Relaxed structures: Ga2AlAs3

One point defect at a time was put into Ga2AlAs3: As vacancy (next to 1 Al and 3 Ga); Al-on-Ga antisite. The perfect cell has 30 atoms. Its lattice was held, and the atoms relaxed.

A neutral As vacancy (next to 1 Al and 3 Ga) in Ga2AlAs3 (Cm), 30-atom cell, spin-polarized, relaxed in r2SCAN (VASP):
29
Lattice="-6.0205 -6.0155 -2.8327 -6.0205 6.0155 -2.8327 8.0273 0 -5.6655" pbc="T T T"
As -4.032 0.008 -9.937
Al -6.031 0.023 -8.524
Al -2.037 0.007 -8.491
Al 2.047 0.061 -8.466
Ga 1.965 -3.946 -8.411
As 1.917 2.189 -7.24
As -6.022 -1.99 -7.084
As -2.011 -1.992 -7.062
As -2.006 2.029 -7.096
As 2.016 -1.936 -7.035
As -5.949 2 -7.02
Ga -8.048 1.664 -5.883
Ga 4.145 -1.974 -5.752
Ga -8.039 -2.071 -5.683
Ga 0.007 2.004 -5.684
Ga 3.933 2.086 -5.743
Ga -4.009 -1.968 -5.632
Ga 0.006 -1.988 -5.624
Ga -3.916 1.951 -5.541
As -4.084 -4.02 -4.26
As 4.023 0.059 -4.31
As -8.015 -0.058 -4.201
As -0.014 0 -4.192
As -4.044 4.013 -4.235
As -3.865 -0.083 -4.056
Ga -6.361 4.273 -3.23
Al 2.048 -0.05 -2.881
Al -1.818 -0.251 -2.48
As -2.008 1.968 -1.381

A neutral As vacancy (next to 1 Al and 3 Ga) in Ga2AlAs3 (Cm), 30-atom cell, spin-polarized, relaxed in PBEsol (GPAW) (doubtful):
29
Lattice="-6.0416 -6.0342 -2.8404 -6.0416 6.0342 -2.8404 8.0555 0 -5.6808" pbc="T T T"
As -4.048 0.004 -9.949
Al -6.072 0.022 -8.55
Al -2.038 0.038 -8.502
Ga 1.962 -3.96 -8.433
As -1.975 2.131 -7.2
As 1.925 2.166 -7.221
As -6.041 -2.002 -7.11
As -2.01 -1.969 -7.073
As 2.04 -1.927 -7.06
As -5.954 2.006 -7.051
Ga 4.279 -1.881 -5.934
Ga -8.073 1.674 -5.902
Ga -8.058 -2.1 -5.697
Ga -0.024 1.983 -5.68
Ga 3.958 2.109 -5.732
Ga -4.027 -1.964 -5.647
Ga 0.016 -1.975 -5.625
Ga -3.893 1.977 -5.601
As -4.107 -4.031 -4.279
As 4.022 0.048 -4.336
As -4.054 4.022 -4.25
As -8.051 -0.073 -4.213
As -3.874 -0.057 -4.085
As -0.092 -0.022 -4.133
Ga -6.337 4.215 -3.158
Al 2.029 -0.05 -2.89
Al -6.001 0.064 -2.829
Al -1.947 -0.367 -2.38
As -2.027 1.934 -1.385

A neutral Al-on-Ga antisite in Ga2AlAs3 (Cm), 30-atom cell, relaxed in r2SCAN (VASP):
30
Lattice="-6.0205 -6.0155 -2.8327 -6.0205 6.0155 -2.8327 8.0273 0 -5.6655" pbc="T T T"
As -4.015 0.001 -9.912
Al -6.021 0 -8.501
Al -2.009 -0.002 -8.503
Ga 2.008 4.008 -8.496
As -6.021 -2.003 -7.083
As -2.005 -2.003 -7.081
As 2.005 -2.003 -7.081
As -6.021 2.005 -7.083
As -2.007 2.002 -7.083
As 2.007 2.002 -7.083
Ga -8.027 -2.007 -5.665
Ga -4.014 -2.007 -5.665
Al 0 -2.007 -5.664
Ga 4.016 -2.007 -5.665
Ga -8.027 2.006 -5.663
Ga -4.013 2.006 -5.664
Ga 0 2.009 -5.664
Ga 4.013 2.008 -5.665
As -4.013 -4.013 -4.25
As -8.028 -0.001 -4.245
As -4.012 0 -4.246
As 0 -0.002 -4.248
As 4.013 0 -4.246
As -4.014 4.013 -4.25
Ga -6.019 -4.007 -2.833
Al -6.019 -0.002 -2.838
Al -2.005 0.002 -2.836
Al 2.005 0.001 -2.837
As -2.006 -2.003 -1.416
As -2.008 2.004 -1.416

A neutral Al-on-Ga antisite in Ga2AlAs3 (Cm), 30-atom cell, relaxed in PBEsol (GPAW):
30
Lattice="-6.0416 -6.0342 -2.8404 -6.0416 6.0342 -2.8404 8.0555 0 -5.6808" pbc="T T T"
As -4.028 0.001 -9.935
Al -6.041 0.002 -8.523
Al -2.015 -0.003 -8.525
Ga 2.014 4.022 -8.519
As -6.042 -2.007 -7.103
As -2.01 -2.008 -7.099
As 2.009 -2.008 -7.1
As -6.042 2.012 -7.105
As -2.015 2.007 -7.104
As 2.014 2.006 -7.104
Ga -8.056 -2.012 -5.68
Ga -4.028 -2.012 -5.681
Al 0 -2.012 -5.679
Ga 4.028 -2.012 -5.681
Ga -8.055 2.011 -5.679
Ga -4.028 2.012 -5.68
Ga 0 2.014 -5.68
Ga 4.027 2.013 -5.68
As -4.027 -4.027 -4.263
As -8.055 -0.001 -4.253
As -4.026 0 -4.254
As 0 -0.004 -4.258
As 4.028 0 -4.254
As -4.029 4.027 -4.263
Ga -6.041 -4.021 -2.841
Al -6.039 -0.003 -2.845
Al -2.011 0.001 -2.845
Al 2.013 0.001 -2.845
As -2.014 -2.007 -1.422
As -2.015 2.007 -1.422
